Relaxed structures from a DFT study of interstitial H in LiTaO3 (R3c)

They can include metastable forms and reference structures, such as a clean host or a free molecule. Learned potentials proposed many of the starting structures, and made any amorphous part.

A periodic cell (HLi38O114Ta38, atomic moments summing to 0.7 μB), relaxed in r2SCAN:
191
Lattice="7.706 10.3812 4.6005 12.8434 -1.483 -4.6005 -5.1374 11.8642 -4.6005" pbc="T T T"
Li 7.705 10.376 -9.169
O 8.35 8.947 -7.525
O 6.138 10.538 -7.522
O 8.624 11.656 -7.524
Li 5.137 8.895 -6.862
Li 10.274 8.898 -6.868
Li 7.705 13.346 -6.87
Ta 10.27 5.932 -6.181
Ta 2.569 10.379 -6.177
Ta 7.704 10.378 -6.178
Ta 10.277 14.829 -6.189
O 12.173 2.999 -5.22
O 9.269 4.608 -5.223
O 6.787 5.726 -5.221
O 11.915 5.731 -5.216
O 4.493 7.463 -5.218
O 9.633 7.468 -5.225
O 1.57 9.056 -5.216
O 6.704 9.059 -5.221
O 11.842 9.065 -5.224
O -0.92 10.173 -5.222
O 4.215 10.172 -5.217
O 9.353 10.176 -5.222
O 1.926 11.913 -5.221
O 7.066 11.915 -5.223
O 12.197 11.923 -5.227
O 4.136 13.501 -5.219
O 9.275 13.513 -5.226
O 6.787 14.623 -5.226
O 11.924 14.627 -5.228
O 9.638 16.367 -5.23
O 11.837 17.957 -5.227
Li 10.258 2.959 -4.565
Li 7.708 7.416 -4.569
Li 12.836 7.427 -4.579
Li -0.001 11.862 -4.568
Li 5.141 11.859 -4.565
Li 10.274 11.866 -4.569
Li 7.71 16.311 -4.569
Li 12.844 16.314 -4.568
Li 2.57 7.414 -4.542
Ta 10.272 -0.006 -3.881
Ta 7.705 4.45 -3.877
Ta 12.824 4.435 -3.889
Ta 0.003 8.896 -3.871
Ta 5.133 8.895 -3.87
Ta 10.275 8.902 -3.881
Ta -2.574 13.345 -3.881
Ta 2.567 13.346 -3.877
Ta 7.707 13.349 -3.881
Ta 12.839 13.351 -3.882
Ta 10.274 17.795 -3.87
Ta 15.409 17.796 -3.881
O 8.627 -0.21 -2.922
O 5.784 1.53 -2.926
O 10.916 1.528 -2.924
O 3.572 3.125 -2.918
O 8.704 3.123 -2.917
O 13.848 3.128 -2.93
O 6.059 4.243 -2.92
O 11.186 4.235 -2.929
O 3.201 5.979 -2.904
O 8.359 5.982 -2.927
O 13.486 5.966 -2.93
O 1.007 7.587 -2.902
O 6.152 7.573 -2.925
O 11.281 7.574 -2.927
O -1.649 8.69 -2.921
O 3.497 8.682 -2.905
O 8.63 8.692 -2.923
O 13.764 8.688 -2.934
O 0.64 10.442 -2.928
O 5.782 10.432 -2.921
O 10.919 10.433 -2.924
O 16.055 10.442 -2.929
O -1.568 12.027 -2.921
O 3.57 12.024 -2.917
O 8.709 12.025 -2.922
O 13.844 12.029 -2.922
O 0.916 13.148 -2.927
O 6.06 13.142 -2.925
O 11.194 13.143 -2.924
O 16.333 13.146 -2.92
O -1.925 14.883 -2.929
O 3.218 14.877 -2.92
O 8.351 14.882 -2.924
O 13.486 14.881 -2.923
O 1.013 16.469 -2.926
O 6.143 16.474 -2.92
O 11.276 16.471 -2.919
O 16.412 16.473 -2.923
O 3.495 17.589 -2.924
O 8.626 17.591 -2.922
O 13.762 17.589 -2.923
O 10.921 19.328 -2.921
Li 7.705 1.477 -2.265
Li 0.016 5.93 -2.267
Li 5.128 5.943 -2.266
Li 10.279 5.928 -2.269
Li 2.56 10.365 -2.269
Li 7.707 10.379 -2.267
Li 12.843 10.379 -2.27
Li -0.001 14.833 -2.269
Li 5.141 14.829 -2.265
Li 10.273 14.828 -2.261
Li 15.409 14.831 -2.265
Li 7.706 19.278 -2.261
Li 15.41 5.925 -2.159
Ta -0.007 2.96 -1.581
Ta 5.14 2.959 -1.581
Ta 10.274 2.958 -1.579
Ta 7.715 7.409 -1.581
Ta 12.845 7.412 -1.588
Ta 17.98 7.414 -1.588
Ta 0.001 11.872 -1.581
Ta 5.142 11.866 -1.58
Ta 10.276 11.867 -1.578
Ta 15.407 11.868 -1.578
Ta 2.576 16.314 -1.578
Ta 7.707 16.312 -1.576
Ta 12.844 16.312 -1.576
Ta 5.141 20.759 -1.578
Ta 2.569 7.415 -1.531
O 1.512 6.024 -0.692
O 4.303 7.194 -0.693
O 1.897 9.029 -0.693
O 1.926 0.048 -0.623
O 4.133 1.641 -0.622
O 1.643 2.755 -0.625
O 6.788 2.756 -0.623
O 4.495 4.489 -0.617
O 9.639 4.495 -0.623
O 6.734 6.076 -0.617
O 11.846 6.09 -0.627
O 9.365 7.207 -0.627
O 14.494 7.202 -0.628
O 7.071 8.944 -0.625
O 12.207 8.943 -0.627
O 17.335 8.946 -0.628
O 4.145 10.545 -0.614
O 9.276 10.541 -0.621
O 14.41 10.54 -0.624
O 19.542 10.533 -0.625
O 1.648 11.69 -0.618
O 6.789 11.656 -0.623
O 11.925 11.655 -0.622
O 17.055 11.653 -0.622
O 4.497 13.4 -0.624
O 9.635 13.397 -0.623
O 14.765 13.399 -0.62
O 1.567 14.997 -0.621
O 6.705 14.989 -0.619
O 11.842 14.993 -0.615
O 4.223 16.109 -0.62
O 9.355 16.109 -0.617
O 1.927 17.847 -0.626
O 7.067 17.845 -0.617
O 4.134 19.439 -0.621
O 1.643 20.553 -0.627
Li 2.565 4.433 0.018
Li 7.721 4.435 0.035
Li 5.155 8.896 0.022
Li 10.28 8.896 0.032
Li 15.412 8.894 0.032
Li 7.709 13.344 0.032
Li 12.841 13.345 0.035
Li 2.574 13.365 0.035
Li 5.141 17.798 0.036
H 2.57 7.418 0.433
Ta 5.157 5.921 0.711
Ta 10.279 5.932 0.719
Ta 2.567 10.404 0.712
Ta 7.709 10.378 0.719
Ta 12.844 10.378 0.719
Ta 5.138 14.829 0.724
Ta 10.274 14.835 0.73
O 3.504 5.731 1.67
O 5.779 7.467 1.666
O 10.923 7.464 1.676
O 3.559 9.068 1.673
O 8.711 9.056 1.679
O 13.848 9.057 1.68
O 6.057 10.172 1.672
O 11.197 10.174 1.676
O 8.349 11.91 1.677
O 6.135 13.499 1.676
O 8.619 14.614 1.673
O 5.782 16.361 1.681
Li 7.706 7.413 2.331
Li 5.133 11.859 2.332
Li 10.273 11.862 2.333

A periodic cell (HLi38O114Ta38, charge +1), relaxed in r2SCAN:
191
Lattice="7.706 10.3812 4.6005 12.8434 -1.483 -4.6005 -5.1374 11.8642 -4.6005" pbc="T T T"
O 8.355 8.955 -7.539
O 6.151 10.543 -7.53
O 8.653 11.677 -7.519
Li 5.144 8.9 -6.866
Li 10.273 8.88 -6.856
Li 7.72 13.355 -6.882
Ta 10.269 5.924 -6.18
Ta 2.57 10.386 -6.174
Ta 7.706 10.372 -6.177
Ta 10.262 14.887 -6.167
O 9.292 13.498 -5.273
O 12.205 3.002 -5.221
O 9.264 4.606 -5.218
O 6.78 5.719 -5.22
O 11.915 5.72 -5.216
O 4.493 7.465 -5.227
O 9.629 7.459 -5.225
O 1.566 9.061 -5.225
O 6.709 9.055 -5.224
O 11.84 9.054 -5.223
O -0.926 10.172 -5.232
O 4.222 10.176 -5.226
O 9.356 10.168 -5.227
O 1.927 11.915 -5.225
O 7.069 11.911 -5.234
O 12.205 11.916 -5.237
O 4.14 13.502 -5.222
O 6.795 14.624 -5.236
O 11.912 14.617 -5.229
O 9.612 16.364 -5.218
O 11.833 17.952 -5.227
Li 10.273 2.962 -4.572
Li 2.568 7.413 -4.576
Li 7.707 7.406 -4.569
Li 12.845 7.411 -4.57
Li 0.021 11.851 -4.571
Li 5.146 11.861 -4.568
Li 10.281 11.859 -4.577
Li 7.694 16.313 -4.557
Li 12.843 16.31 -4.57
Li 15.365 20.735 -4.577
Ta -2.623 13.202 -3.985
Ta 10.272 -0.001 -3.882
Ta 7.699 4.44 -3.879
Ta 12.833 4.45 -3.885
Ta -0.006 8.891 -3.885
Ta 5.136 8.898 -3.884
Ta 10.274 8.892 -3.88
Ta 2.572 13.346 -3.877
Ta 7.713 13.343 -3.894
Ta 12.838 13.347 -3.87
Ta 10.282 17.817 -3.864
Ta 15.409 17.791 -3.879
O 13.883 3.119 -2.959
O -1.774 14.893 -3.042
O 8.63 -0.208 -2.922
O 5.783 1.52 -2.93
O 10.925 1.53 -2.929
O 3.577 3.126 -2.929
O 8.707 3.12 -2.922
O 6.047 4.243 -2.903
O 11.196 4.236 -2.923
O 3.213 5.972 -2.922
O 8.344 5.972 -2.924
O 13.492 5.971 -2.923
O 1.004 7.573 -2.934
O 6.139 7.575 -2.927
O 11.28 7.57 -2.924
O -1.649 8.683 -2.926
O 3.489 8.692 -2.926
O 8.626 8.681 -2.92
O 13.767 8.683 -2.925
O 0.637 10.428 -2.93
O 5.784 10.427 -2.929
O 10.92 10.424 -2.927
O 16.055 10.428 -2.925
O -1.578 12.017 -2.928
O 3.577 12.023 -2.925
O 8.717 12.023 -2.938
O 13.842 12.022 -2.922
O 0.924 13.132 -2.922
O 6.075 13.136 -2.932
O 11.192 13.139 -2.925
O 16.332 13.137 -2.924
O 3.214 14.879 -2.926
O 8.357 14.878 -2.938
O 13.486 14.881 -2.929
O 1 16.466 -2.913
O 6.14 16.466 -2.93
O 11.277 16.475 -2.926
O 16.413 16.471 -2.92
O 3.488 17.589 -2.928
O 8.631 17.589 -2.924
O 13.767 17.591 -2.922
O 10.931 19.334 -2.921
Li 7.71 1.474 -2.269
Li -0.001 5.928 -2.272
Li 5.133 5.94 -2.272
Li 10.271 5.927 -2.276
Li 15.414 5.946 -2.27
Li 2.568 10.382 -2.271
Li 7.707 10.377 -2.275
Li 12.843 10.374 -2.274
Li 5.141 14.821 -2.269
Li 10.275 14.828 -2.271
Li 15.408 14.826 -2.267
Li 7.722 19.269 -2.271
Li 0.096 14.779 -2.138
Ta 5.147 2.932 -1.601
Ta 10.279 2.948 -1.588
Ta -0.012 2.953 -1.591
Ta 2.566 7.422 -1.595
Ta 7.701 7.407 -1.587
Ta 12.845 7.405 -1.585
Ta 17.975 7.417 -1.578
Ta 0.003 11.854 -1.579
Ta 5.14 11.859 -1.583
Ta 10.272 11.856 -1.584
Ta 15.411 11.862 -1.582
Ta 2.575 16.314 -1.578
Ta 7.707 16.305 -1.584
Ta 12.842 16.312 -1.579
Ta 5.156 20.689 -1.636
O 1.89 0.011 -0.646
O 4.13 1.609 -0.644
O 1.648 2.74 -0.633
O 6.786 2.748 -0.628
O 9.626 4.487 -0.628
O 1.539 6.108 -0.648
O 6.678 6.071 -0.639
O 11.837 6.085 -0.628
O 4.211 7.17 -0.632
O 9.346 7.196 -0.625
O 14.492 7.203 -0.622
O 1.93 8.947 -0.628
O 7.055 8.932 -0.624
O 12.199 8.939 -0.627
O 17.332 8.943 -0.622
O 4.137 10.54 -0.624
O 9.266 10.536 -0.631
O 14.408 10.536 -0.627
O 19.544 10.529 -0.627
O 6.787 11.648 -0.627
O 11.919 11.649 -0.624
O 1.647 11.654 -0.625
O 17.058 11.653 -0.623
O 4.499 13.395 -0.63
O 9.631 13.39 -0.626
O 14.762 13.39 -0.619
O 1.568 14.989 -0.621
O 6.707 14.986 -0.623
O 11.839 14.988 -0.628
O 4.221 16.105 -0.622
O 9.354 16.102 -0.626
O 1.929 17.844 -0.623
O 7.063 17.842 -0.632
O 4.138 19.428 -0.632
O 1.643 20.543 -0.626
O 4.441 4.392 -0.516
Li 2.428 4.49 -0.147
Li 7.697 4.433 0.027
Li 5.13 8.89 0.026
Li 10.269 8.891 0.007
Li 15.411 8.899 0.032
Li 2.572 13.344 0.032
Li 7.707 13.338 0.027
Li 12.836 13.341 0.022
Li 5.142 17.786 0.039
Ta 5.152 5.943 0.728
Ta 10.263 5.897 0.696
Ta 2.57 10.379 0.72
Ta 7.699 10.37 0.714
Ta 12.843 10.363 0.707
Ta 5.135 14.827 0.718
Ta 10.272 14.827 0.712
H 3.888 3.489 0.85
O 3.503 5.734 1.699
O 10.931 7.447 1.663
O 5.789 7.462 1.677
O 8.711 9.042 1.664
O 3.577 9.053 1.671
O 13.851 9.053 1.675
O 6.058 10.169 1.679
O 11.192 10.164 1.669
O 8.349 11.902 1.67
O 6.139 13.5 1.675
O 8.631 14.615 1.68
O 5.781 16.354 1.68
Li 10.277 11.863 2.245
Li 7.703 7.41 2.336
Li 5.133 11.858 2.33

A periodic cell (HLi16O48Ta16, charge -1), relaxed in r2SCAN:
81
Lattice="5.1374 -8.8982 0 -5.1374 -8.8982 0 -5.1374 -2.9661 -9.201" pbc="T T T"
Li -5.119 -20.716 -9.185
Li -2.672 -7.349 -9.194
Li -5.091 -11.933 -9.091
H -4.715 -16.855 -9.011
Ta -5.159 -14.981 -8.591
Ta -7.69 -10.356 -8.513
Ta -2.553 -10.355 -8.469
Ta -5.143 -5.907 -8.463
O -4.57 -13.322 -7.581
O -4.19 -19.435 -7.524
O -6.794 -15.076 -7.548
O -1.633 -14.996 -7.491
O -6.705 -11.67 -7.503
O -1.536 -11.681 -7.512
O -4.191 -10.576 -7.515
O -1.908 -8.851 -7.466
O -7.083 -8.792 -7.528
O -4.134 -7.238 -7.503
O -4.461 -4.376 -7.508
O -4.158 -15.998 -7.241
Li -7.661 -13.34 -6.922
Li -2.646 -13.342 -6.903
Li -5.154 -8.907 -6.81
Li 0.017 -8.879 -6.804
Ta -5.124 -11.891 -6.212
Ta 0.029 -11.848 -6.175
Ta -2.555 -7.393 -6.173
Ta -2.562 -16.293 -6.142
O -3.467 -12.095 -5.274
O -3.527 -17.624 -5.157
O -6.127 -13.195 -5.209
O -0.937 -13.141 -5.174
O -5.735 -10.339 -5.224
O -0.599 -10.292 -5.214
O -3.545 -8.713 -5.186
O -6.018 -7.605 -5.203
O -0.914 -7.595 -5.186
O -3.204 -5.866 -5.192
O -3.459 -3.142 -5.201
O -3.134 -14.75 -5.139
Li -5.086 -14.813 -4.623
Li -7.632 -10.361 -4.592
Li -2.577 -10.403 -4.58
Li -0.006 -14.831 -4.424
Ta -2.543 -13.321 -3.853
Ta 0 -8.868 -3.853
Ta -2.541 -4.436 -3.876
Ta -5.112 -8.841 -3.847
O -1.945 -11.68 -3.032
O -1.647 -18 -2.905
O -1.523 -14.599 -2.882
O -4.181 -13.505 -2.881
O 0.966 -13.51 -2.861
O -4.135 -10.177 -2.887
O 0.986 -10.202 -2.874
O -1.631 -9.024 -2.883
O -4.547 -7.321 -2.871
O 0.696 -7.336 -2.913
O -1.53 -5.745 -2.903
O -1.899 -2.9 -2.906
Li -0.071 -11.812 -2.373
Li -2.485 -16.256 -2.285
Li -2.643 -7.352 -2.278
Li -5.104 -11.832 -2.25
Ta -2.542 -10.363 -1.567
Ta 2.574 -10.37 -1.585
Ta 0.029 -5.94 -1.57
Ta 0.024 -14.633 -1.422
O -0.988 -13.003 -0.924
O -3.295 -6.21 -0.755
O -0.953 -16.038 -0.568
O -3.586 -11.655 -0.61
O 1.588 -11.729 -0.603
O -0.906 -10.524 -0.613
O -3.206 -8.851 -0.593
O 1.979 -8.834 -0.603
O -0.899 -7.26 -0.566
O 1.678 -6.108 -0.596
O -0.609 -4.389 -0.601
O -0.931 -1.669 -0.592
Li -2.488 -4.499 -0.014

A periodic cell (HLi16O48Ta16, charge -1), relaxed in r2SCAN:
81
Lattice="5.1374 -8.8982 0 -5.1374 -8.8982 0 -5.1374 -2.9661 -9.201" pbc="T T T"
Li -5.151 -11.831 -9.18
Li -7.72 -7.446 -9.194
Li -0.02 -11.832 -9.069
Ta -5.129 -14.829 -8.462
Ta -7.721 -10.389 -8.474
Ta -2.566 -10.435 -8.487
Ta -5.147 -5.96 -8.475
O -6.649 -11.714 -7.593
O -1.909 -8.859 -7.555
O -4.203 -19.549 -7.5
O -4.145 -16.18 -7.511
O -6.772 -15.041 -7.501
O -1.647 -15.043 -7.496
O -4.47 -13.313 -7.496
O -1.498 -11.671 -7.505
O -4.207 -10.593 -7.514
O -7.075 -8.862 -7.511
O -4.144 -7.283 -7.506
O -4.448 -4.46 -7.444
Li -7.607 -13.351 -6.971
Li -2.519 -13.294 -6.879
Li -0.003 -8.978 -6.879
Li -5.159 -8.927 -6.874
Ta -2.605 -16.309 -6.166
Ta -5.163 -11.86 -6.167
Ta -2.549 -7.479 -6.211
Ta 0.139 -11.976 -6.061
O -6.162 -13.19 -5.257
O -1.252 -13.213 -5.345
O -3.17 -2.841 -5.337
O -3.568 -17.645 -5.192
O -3.299 -14.83 -5.181
O -3.559 -12.027 -5.162
O -5.758 -10.292 -5.229
O -3.558 -8.761 -5.205
O -0.91 -7.707 -5.237
O -6.077 -7.618 -5.209
O -3.119 -5.965 -5.194
O -0.591 -10.441 -5.148
H 0.708 -13.2 -4.837
Li -0.085 -14.868 -4.642
Li -2.543 -10.415 -4.573
Li -2.455 -19.13 -4.524
Li -0.121 -5.923 -4.545
Ta -2.753 -4.346 -4.024
Ta -2.592 -13.345 -3.9
Ta -5.121 -8.885 -3.87
Ta -0.003 -8.929 -3.869
O -1.587 -5.675 -2.96
O -1.636 -17.99 -2.911
O -1.545 -14.653 -2.936
O -4.23 -13.538 -2.906
O -1.932 -11.829 -2.914
O -4.152 -10.219 -2.892
O 0.989 -10.216 -2.855
O -1.661 -9.117 -2.913
O 0.612 -7.376 -2.926
O -4.479 -7.331 -2.942
O -1.938 -2.891 -2.917
O 0.973 -13.479 -2.726
Li -2.549 -7.338 -2.319
Li -0.032 -2.991 -2.315
Li -0.035 -11.838 -2.177
Li 2.54 -7.387 -2.227
Ta -0.007 -14.814 -1.571
Ta -2.586 -10.389 -1.569
Ta 2.594 -10.431 -1.588
Ta -0.065 -5.915 -1.635
O -1.057 -7.25 -0.667
O -1.015 -16.154 -0.638
O -0.666 -13.302 -0.59
O -3.566 -11.72 -0.594
O 1.577 -11.708 -0.58
O -0.928 -10.599 -0.606
O -3.239 -8.883 -0.598
O 1.94 -8.874 -0.607
O -3.516 -6.163 -0.58
O 1.598 -6.17 -0.64
O -0.658 -4.393 -0.597
O -0.91 -1.683 -0.573
Li 2.544 -4.514 -0.008

A periodic cell (HLi16O48Ta16, charge +1), relaxed in HSE06:
81
Lattice="5.1374 -8.8982 0 -5.1374 -8.8982 0 -5.1374 -2.9661 -9.201" pbc="T T T"
Li -7.689 -16.282 -9.185
Li -2.579 -16.315 -9.155
Li -5.125 -11.876 -9.177
Ta -5.111 -14.808 -8.464
Ta -7.668 -10.404 -8.458
Ta -2.573 -10.427 -8.457
Ta -5.137 -5.993 -8.483
Li -5.066 -17.787 -7.868
O -4.19 -19.523 -7.516
O -4.082 -16.132 -7.52
O -6.737 -15.082 -7.482
O -1.593 -15.059 -7.477
O -4.486 -13.303 -7.482
O -6.683 -11.713 -7.487
O -1.551 -11.725 -7.497
O -4.198 -10.602 -7.482
O -7.058 -8.875 -7.479
O -4.084 -7.25 -7.506
O -4.45 -4.436 -7.492
O -1.854 -8.956 -7.381
Li -7.629 -13.394 -6.87
Li -2.561 -13.379 -6.854
Li -5.113 -8.895 -6.853
Ta 0.075 -11.987 -6.252
Ta -2.575 -16.35 -6.152
Ta -5.127 -11.862 -6.146
Ta -2.534 -7.414 -6.139
H -1.127 -9.777 -6.044
O -0.738 -10.293 -5.306
O -3.175 -14.791 -5.2
O -6.146 -13.17 -5.189
O -0.98 -13.167 -5.197
O -3.501 -12.089 -5.169
O -5.754 -10.339 -5.184
O -3.559 -8.718 -5.186
O -6.056 -7.635 -5.188
O -3.187 -5.878 -5.197
O -3.519 -3.157 -5.167
O -3.543 -17.624 -5.141
O -0.943 -7.592 -5.104
Li -5.116 -14.799 -4.577
Li 2.57 -10.384 -4.563
Li -5.132 -5.944 -4.62
Li -2.642 -10.41 -4.45
Ta -2.557 -13.356 -3.864
Ta -5.129 -8.891 -3.866
Ta 0.041 -8.843 -3.841
Ta -2.55 -4.46 -3.848
O -1.608 -18.007 -2.871
O -1.55 -14.663 -2.888
O -4.185 -13.576 -2.882
O 0.95 -13.553 -2.876
O -1.918 -11.829 -2.9
O -4.103 -10.202 -2.902
O 1.013 -10.208 -2.913
O -1.595 -9.137 -2.888
O -4.478 -7.376 -2.88
O 0.669 -7.369 -2.855
O -1.551 -5.748 -2.867
O -1.917 -2.92 -2.896
Li -5.107 -11.853 -2.297
Li 0.021 -11.845 -2.279
Li -2.535 -7.45 -2.277
Li 2.606 -7.424 -2.251
Ta 0.017 -14.83 -1.598
Ta -2.551 -10.393 -1.564
Ta 2.593 -10.398 -1.573
Ta 0.03 -5.931 -1.543
O -0.982 -16.11 -0.553
O -3.566 -11.695 -0.604
O 1.572 -11.685 -0.605
O -0.918 -10.613 -0.583
O -3.167 -8.856 -0.611
O 1.96 -8.852 -0.597
O -0.991 -7.243 -0.593
O -0.629 -4.411 -0.582
O -0.923 -1.707 -0.582
O -0.604 -13.347 -0.537
O -3.535 -6.145 -0.522
O 1.647 -6.135 -0.548
Li -5.112 -8.895 -0.092

A periodic cell (HLi16O48Ta16, net moment 1 μB), relaxed in HSE06:
81
Lattice="5.1374 -8.8982 0 -5.1374 -8.8982 0 -5.1374 -2.9661 -9.201" pbc="T T T"
Li -2.568 -16.313 -9.177
Li -5.139 -11.869 -9.181
Li -2.565 -7.422 -9.18
Li 0.002 -11.866 -9.132
Ta -5.143 -14.833 -8.467
Ta -7.714 -10.389 -8.475
Ta -2.568 -10.386 -8.475
Ta -5.143 -5.929 -8.474
O -4.201 -19.513 -7.514
O -4.142 -16.144 -7.511
O -1.646 -15.056 -7.525
O -6.779 -15.037 -7.517
O -4.501 -13.302 -7.521
O -6.693 -11.689 -7.519
O -1.556 -11.674 -7.506
O -4.199 -10.597 -7.516
O -7.082 -8.858 -7.519
O -1.947 -8.84 -7.529
O -4.14 -7.233 -7.51
O -4.529 -4.4 -7.514
Li -2.542 -13.346 -6.879
Li -5.142 -8.902 -6.882
Li -0.014 -8.931 -6.884
Li -2.595 -4.43 -6.878
Ta -2.575 -16.323 -6.181
Ta -5.136 -11.871 -6.182
Ta -2.572 -7.416 -6.182
Ta -0.002 -11.866 -6.134
O -1.055 -13.234 -5.284
O -0.657 -10.262 -5.292
O -3.426 -3.194 -5.286
O -3.571 -17.626 -5.213
O -3.217 -14.801 -5.213
O -6.117 -13.181 -5.205
O -3.502 -12.075 -5.212
O -5.758 -10.337 -5.222
O -3.573 -8.717 -5.215
O -6.078 -7.633 -5.217
O -0.94 -7.604 -5.207
O -3.201 -5.886 -5.22
Li -7.687 -10.385 -4.586
Li -2.578 -10.367 -4.585
Li -5.143 -5.95 -4.589
Li 0.001 -5.935 -4.566
H 0.001 -11.86 -4.153
Ta -2.589 -13.359 -3.884
Ta -5.143 -8.9 -3.884
Ta -0.002 -8.883 -3.885
Ta -2.559 -4.463 -3.886
O -1.637 -18.013 -2.921
O -1.562 -14.65 -2.919
O -4.212 -13.564 -2.918
O 0.943 -13.555 -2.921
O -1.942 -11.833 -2.922
O -4.134 -10.203 -2.916
O 0.991 -10.196 -2.914
O -1.637 -9.122 -2.926
O -4.511 -7.368 -2.925
O 0.628 -7.365 -2.921
O -1.565 -5.759 -2.912
O -1.948 -2.916 -2.93
Li -2.571 -7.423 -2.273
Li 2.566 -7.417 -2.271
Li -0.007 -2.967 -2.274
Li -0.006 -11.871 -2.156
Ta 0.003 -14.834 -1.585
Ta -2.57 -10.391 -1.584
Ta 2.563 -10.385 -1.585
Ta -0.002 -5.935 -1.567
O -1.003 -16.129 -0.616
O -0.618 -13.298 -0.623
O -3.581 -11.687 -0.615
O 1.558 -11.684 -0.615
O -0.936 -10.604 -0.617
O -3.189 -8.857 -0.623
O 1.948 -8.847 -0.622
O -1.002 -7.244 -0.615
O -3.502 -6.154 -0.616
O 1.635 -6.144 -0.616
O -0.633 -4.404 -0.619
O -0.943 -1.702 -0.617

A periodic cell (HLi16O48Ta16, charge -1), relaxed in HSE06:
81
Lattice="5.1374 -8.8982 0 -5.1374 -8.8982 0 -5.1374 -2.9661 -9.201" pbc="T T T"
Li -5.143 -11.848 -9.184
Li -7.684 -7.421 -9.179
Li -2.58 -7.438 -9.185
Li 0.001 -11.866 -9.016
Ta -5.142 -14.833 -8.484
Ta -7.73 -10.396 -8.453
Ta -2.552 -10.398 -8.452
Ta -5.141 -5.907 -8.45
O -4.17 -19.523 -7.47
O -4.156 -16.155 -7.519
O -1.667 -15.077 -7.541
O -6.779 -15.019 -7.524
O -4.484 -13.309 -7.528
O -6.664 -11.698 -7.537
O -1.564 -11.643 -7.461
O -4.2 -10.586 -7.511
O -7.073 -8.863 -7.515
O -1.954 -8.81 -7.55
O -4.148 -7.239 -7.505
O -4.551 -4.425 -7.466
Li -2.503 -13.342 -6.886
Li -0.029 -8.964 -6.894
Li -5.141 -8.901 -6.892
Li -2.618 -4.4 -6.882
Ta -2.588 -16.321 -6.184
Ta -5.127 -11.883 -6.185
Ta -2.564 -7.403 -6.183
Ta -0.004 -11.861 -5.946
O -1.134 -13.324 -5.35
O -0.699 -10.144 -5.364
O -3.31 -3.216 -5.352
O -3.565 -17.641 -5.214
O -3.257 -14.833 -5.203
O -6.075 -13.198 -5.197
O -3.494 -12.065 -5.213
O -5.75 -10.343 -5.221
O -3.571 -8.707 -5.214
O -6.087 -7.638 -5.215
O -0.947 -7.557 -5.196
O -3.215 -5.884 -5.222
Li -0.019 -14.846 -4.597
Li -7.681 -10.398 -4.589
Li -2.571 -10.352 -4.592
Li -0.001 -5.935 -4.526
H -0.005 -11.851 -4.233
Ta -2.579 -13.367 -3.905
Ta -5.142 -8.901 -3.882
Ta -0.012 -8.888 -3.905
Ta -2.556 -4.45 -3.906
O -1.631 -18.002 -2.912
O -1.549 -14.651 -2.92
O -4.21 -13.577 -2.933
O 0.976 -13.594 -2.908
O -1.994 -11.848 -2.902
O -4.145 -10.205 -2.909
O 1.011 -10.146 -2.898
O -1.642 -9.137 -2.928
O -4.502 -7.377 -2.917
O 0.615 -7.363 -2.936
O -1.556 -5.752 -2.929
O -1.953 -2.906 -2.929
Li -0.011 -11.875 -2.359
Li -2.549 -7.412 -2.263
Li 2.544 -7.405 -2.259
Li -0.005 -2.991 -2.262
Ta 0.008 -14.842 -1.579
Ta -2.579 -10.39 -1.577
Ta 2.569 -10.378 -1.576
Ta -0.004 -5.933 -1.57
O -0.992 -16.135 -0.598
O -0.619 -13.301 -0.63
O -3.584 -11.686 -0.599
O 1.567 -11.684 -0.618
O -0.939 -10.599 -0.621
O -3.203 -8.864 -0.607
O 1.951 -8.846 -0.606
O -1.011 -7.246 -0.633
O -3.502 -6.156 -0.602
O 1.637 -6.152 -0.633
O -0.63 -4.401 -0.632
O -0.94 -1.689 -0.6

A periodic cell (HLi16O48Ta16, net moment 1 μB), relaxed in HSE06:
81
Lattice="5.1374 -8.8982 0 -5.1374 -8.8982 0 -5.1374 -2.9661 -9.201" pbc="T T T"
Li -2.558 -16.305 -9.161
Li -5.12 -11.866 -9.183
Li -2.565 -7.417 -9.188
Ta -5.117 -14.806 -8.466
Ta -7.662 -10.411 -8.459
Ta -2.591 -10.428 -8.474
Ta -5.108 -5.962 -8.458
Li -5.074 -17.794 -7.866
O -4.184 -19.517 -7.52
O -4.086 -16.129 -7.52
O -6.734 -15.069 -7.481
O -1.592 -15.066 -7.477
O -4.475 -13.302 -7.49
O -6.685 -11.718 -7.482
O -1.591 -11.703 -7.505
O -4.217 -10.601 -7.494
O -7.059 -8.88 -7.478
O -4.076 -7.277 -7.501
O -4.435 -4.457 -7.525
O -1.864 -8.933 -7.413
Li -2.539 -13.375 -6.863
Li -5.11 -8.898 -6.868
Li -2.535 -4.477 -6.836
Ta -2.57 -16.341 -6.158
Ta 0.043 -11.96 -6.248
Ta -5.118 -11.873 -6.147
Ta -2.54 -7.414 -6.143
H -1.174 -9.761 -6.027
O -0.764 -10.253 -5.277
O -3.539 -17.628 -5.151
O -3.181 -14.796 -5.199
O -6.1 -13.187 -5.187
O -0.993 -13.186 -5.198
O -3.488 -12.079 -5.176
O -5.749 -10.345 -5.182
O -3.553 -8.729 -5.183
O -6.055 -7.636 -5.19
O -3.185 -5.897 -5.192
O -3.435 -3.192 -5.152
O -0.939 -7.597 -5.116
Li 2.563 -10.401 -4.568
Li -5.124 -5.934 -4.622
Li 0.005 -5.914 -4.542
Li -2.627 -10.405 -4.445
Ta -2.547 -13.357 -3.872
Ta -5.13 -8.893 -3.873
Ta -2.569 -4.411 -3.89
Ta 0.043 -8.847 -3.843
O -1.607 -17.997 -2.877
O -1.548 -14.662 -2.887
O -4.175 -13.569 -2.888
O 0.953 -13.558 -2.874
O -1.914 -11.827 -2.902
O -4.105 -10.201 -2.898
O 1.016 -10.221 -2.929
O -1.592 -9.133 -2.876
O -4.474 -7.379 -2.885
O 0.671 -7.368 -2.874
O -1.531 -5.751 -2.883
O -1.887 -2.912 -2.879
Li -5.105 -11.864 -2.264
Li 0.027 -11.851 -2.286
Li -2.517 -7.426 -2.296
Li 2.584 -7.413 -2.234
Ta 0.025 -14.835 -1.603
Ta -2.552 -10.388 -1.565
Ta 2.602 -10.403 -1.577
Ta -0.007 -5.915 -1.564
O -0.974 -16.108 -0.556
O -3.558 -11.709 -0.62
O 1.571 -11.684 -0.606
O -0.918 -10.609 -0.584
O -3.175 -8.862 -0.603
O 1.955 -8.854 -0.614
O -0.999 -7.248 -0.598
O 1.638 -6.142 -0.579
O -0.63 -4.408 -0.592
O -0.925 -1.706 -0.586
O -0.599 -13.346 -0.54
O -3.531 -6.144 -0.523
Li -5.123 -8.91 -0.012
